Hg2Zn2SeSTe2 (Pm)

This crystal was built from HgZnSTe (R3m; itself made from ZnTe by substitution) by replacing 50% of the S by Se in an ordered pattern.

How was it computed?
VASP relaxed the cell in PBE, with PBE PAW potentials (S, Zn, Se, Te, Hg), a 450 eV cutoff, Gaussian smearing of 0.02 eV. A copy was also relaxed with the machine-learned potential PET-MAD-S 1.6.

Computing times, on virtual CPUs of a shared server
Method | k-points | One run
PBE (VASP) | 6×4×2 | 3.7 min on 4 CPUs
HSE06 (VASP) | 4×2×1 | 6.1 min on 8 CPUs
PET-MAD-S 1.6 | n/a | under 1 s on 1 CPU
One run is the wall time to compute the 16-atom cell from scratch, at fixed geometry with those k-points, plus any analysis of its bands, orbitals and charges, which differs between methods.

The formation energy's elemental references include the S8 molecule.

Where are the atoms?
The crystal is monoclinic (Pm). Its primitive cell in POSCAR format:
Hg2Zn2SeSTe2
1.0
2.1615 3.7439 0
-6.4734 3.7374 -0.0052
2.1666 -1.2509 14.3679
Se S Zn Te Hg
2 2 4 4 4
Direct
0 0.0533 0.1623
0 0.3163 0.9464
0.5 0.5556 0.1611
0.5 0.8157 0.9491
0.5 0.8625 0.1143
0 0.3818 0.1176
0.5 0.122 0.9029
0 0.6459 0.9022
0 0.8071 0.4309
0.5 0.3157 0.4356
0.5 0.0678 0.7165
0 0.5759 0.7177
0 0.117 0.3478
0.5 0.6127 0.3395
0 0.8749 0.6249
0.5 0.3757 0.6313

What does the calculation predict?
Method | Formation energy (eV/atom) | Volume per atom (Å³)
PBE | −0.316 | 29.01
PET-MAD-S 1.6 | −0.431 | 27.92

It has no band gap in PBE.

What is known of its stability?
At 0 K, PET-MAD-S 1.6 finds a vibration that is very soft or unstable.